Relaxed structures: Mg2Cu3Ag

The amount of Au in Mg2Cu3Ag was varied, by putting it in place of one Cu atom in cells of 24 and 12 atoms. In each cell the atoms and the lattice relaxed.

Au substituting for Cu in Mg2Cu3Ag (R-3m), 8.33% Au, relaxed in LDA (VASP):
{"group": "C2/m", "cell": {"a": 10.352, "b": 9.739, "c": 7.074, "beta": 92.39}, "sites": [["Ag", "4g", 0, 0.2535, 0], ["Ag", "4i", 0.2407, 0, 0.4957], ["Au", "2d", 0, 0.5, 0.5], ["Cu", "2c", 0, 0, 0.5], ["Cu", "4e", 0.25, 0.25, 0], ["Cu", "8j", 0.1232, 0.1249, 0.7522], ["Cu", "8j", 0.135, 0.3738, 0.7566], ["Mg", "4i", 0.1264, 0, 0.1192], ["Mg", "4i", 0.1327, 0.5, 0.1199], ["Mg", "8j", 0.1207, 0.2505, 0.3789]]}

Au substituting for Cu in Mg2Cu3Ag (R-3m), 16.7% Au, relaxed in LDA (VASP):
12
Lattice="3.5247 3.5563 -0.1159 0 3.4404 3.4404 3.6176 -7.3346 3.8942" pbc="T T T"
Au 2.649 2.632 0.809
Cu 0.887 0.853 0.867
Mg 1.812 -1.943 1.943
Cu 0.887 2.574 2.587
Ag 2.604 0.693 2.747
Cu 4.458 -1.036 2.756
Mg 3.495 3.401 3.48
Mg 3.579 -3.684 3.684
Cu 2.696 -1.094 4.534
Cu 4.458 0.684 4.476
Mg 5.421 -2.032 5.472
Ag 6.313 0.676 6.205
